Computed properties of TaNb5N6 (P-62m)

This crystal was built from NbN (P-6m2) by replacing 16.7% of the Nb by Ta in an ordered pattern.

How was it computed?
Structure relaxed by PBE in a DFT program. Relaxed separately: the machine-learned potential MACE-MPA-0 and r2SCAN.

Computing times, on virtual CPUs of a shared Intel Xeon (Granite Rapids) server
Method | k-points | One run
PBE | 7×7×6 | 50 s on 1 CPU
r2SCAN | 7×7×6 | 34 s on 1 CPU
MACE-MPA-0 | n/a | under 1 s on 1 CPU
One run is the wall time to compute the 12-atom cell from scratch, at fixed geometry with those k-points, plus any analysis of its bands, orbitals and charges, which differs between methods.

The density of states is a broadened average over interpolated bands, and can be 20% or more from the value at the Fermi level itself.

Where are the atoms?
data_TaNb5N6
_symmetry_space_group_name_H-M 'P-62m'
_symmetry_Int_Tables_number 189
_cell_length_a 5.126
_cell_length_b 5.126
_cell_length_c 5.771
_cell_angle_alpha 90
_cell_angle_beta 90
_cell_angle_gamma 120
loop_
_atom_site_label
_atom_site_fract_x
_atom_site_fract_y
_atom_site_fract_z
N1 0 0.6691 0.2494
Ta1 0 0 0
Nb1 0 0 0.5
Nb2 0.3333 0.6667 0
Nb3 0.3333 0.6667 0.5

What does the calculation predict?
Property | Method and value
Formation energy (eV/atom) | PBE gives −1.137, MACE-MPA-0 gives −1.087, r2SCAN gives −1.336
Volume per atom (Å³) | PBE gives 10.94, MACE-MPA-0 gives 10.92, r2SCAN gives 10.85
Bulk modulus (GPa) | PBE gives 317, MACE-MPA-0 gives 406
Density of states within 0.4 eV of E_F (states/eV per atom) | PBE gives 0.11, r2SCAN gives 0.09
Shear modulus (GPa) | PBE gives 219, MACE-MPA-0 gives 176
Debye temperature from elasticity (K) | PBE gives 723, MACE-MPA-0 gives 655
Highest phonon at Γ (cm⁻¹) | PBE gives 593, MACE-MPA-0 gives 597

It has no band gap in PBE, and the states at the Fermi level are mainly Nb d.

What is known of its stability?
At 0 K, PBE finds no imaginary vibration at the zone centre.